Relaxed structures: Ag2TaNbO6

Biaxial strain was applied to Ag2TaNbO6 in the (0001) plane. Positive strain is tensile. The atoms and the rest of the lattice relaxed, so that the only stress is the imposed one.

Ag2TaNbO6 (R3), -3% biaxial strain in the (0001) plane, relaxed in PBEsol (GPAW):
{"group": "R3", "cell": {"a": 5.314, "c": 14.31}, "sites": [["Ag", "3a", 0, 0, 0.255], ["Ag", "3a", 0, 0, 0.7548], ["Nb", "3a", 0, 0, 0.5005], ["O", "9b", 0.0019, 0.5746, 0.7576], ["O", "9b", 0.0035, 0.4274, 0.2574], ["Ta", "3a", 0, 0, 0.0009]]}

Ag2TaNbO6 (R3), -1.5% biaxial strain in the (0001) plane, relaxed in PBEsol (GPAW):
{"group": "R3", "cell": {"a": 5.397, "c": 14.066}, "sites": [["Ag", "3a", 0, 0, 0.246], ["Ag", "3a", 0, 0, 0.7454], ["Nb", "3a", 0, 0, 0.5006], ["O", "9b", 0.0957, 0.3367, 0.0753], ["O", "9b", 0.0959, 0.7608, 0.5751], ["Ta", "3a", 0, 0, 0.0002]]}

Ag2TaNbO6 (R3), +3% biaxial strain in the (0001) plane, other dimensions held, relaxed in PBEsol (GPAW):
{"group": "R3", "cell": {"a": 5.643, "c": 13.83}, "sites": [["Ag", "3a", 0, 0, 0.2509], ["Ag", "3a", 0, 0, 0.7489], ["Nb", "3a", 0, 0, 0.496], ["O", "9b", 0.1074, 0.3339, 0.5939], ["O", "9b", 0.1109, 0.7757, 0.094], ["Ta", "3a", 0, 0, 0.997]]}
